Re4S2Se5Te (P3m1)

This crystal was built from Mo4S2Se5Te (P3m1; itself made from MoSe2 by substitution) by replacing Mo by Re.

How was it computed?
GPAW relaxed the cell in PBE+D3(BJ), with GPAW's PBE PAW data sets, plane waves to 500 eV, Gaussian smearing of 0.1 eV, D3(BJ) dispersion.

Computing times, on virtual CPUs of a shared server
Method | k-points | One run
PBE+D3(BJ) (GPAW) | 11×11×1 | 1.8 min on 8 CPUs
MS2 (VASP) | 11×11×1 | not given
One run is the wall time to compute the 12-atom cell from scratch, at fixed geometry with those k-points, plus any analysis of its bands, orbitals and charges, which differs between methods.

A machine-learned potential finds that this structure, once disturbed, distorts and gains at least 70 meV per atom. The density of states is a broadened average over interpolated bands, and can be 20% or more from the value at the Fermi level itself. The formation energy's elemental references include the S8 molecule.

Where are the atoms?
data_Re4S2Se5Te
_symmetry_space_group_name_H-M 'P3m1'
_symmetry_Int_Tables_number 156
_cell_length_a 3.195
_cell_length_b 3.195
_cell_length_c 25.524
_cell_angle_alpha 90
_cell_angle_beta 90
_cell_angle_gamma 120
loop_
_atom_site_label
_atom_site_fract_x
_atom_site_fract_y
_atom_site_fract_z
S1 0.3333 0.6667 0.5644
S2 0.3333 0.6667 0.1835
Se1 0 0 0.8061
Se2 0.3333 0.6667 0.6931
Se3 0 0 0.9416
Se4 0.3333 0.6667 0.0549
Se5 0 0 0.4488
Re1 0 0 0.6224
Re2 0.3333 0.6667 0.8739
Re3 0 0 0.1254
Re4 0.3333 0.6667 0.3832
Te1 0 0 0.3028

What does the calculation predict?
Method | Formation energy (eV/atom) | Volume per atom (Å³) | Density of states within 0.4 eV of E_F (states/eV per atom)
PBE+D3(BJ) | −0.142 | 18.80 | 0.70

It has no band gap in PBE+D3(BJ), and the states at the Fermi level are mainly Re d.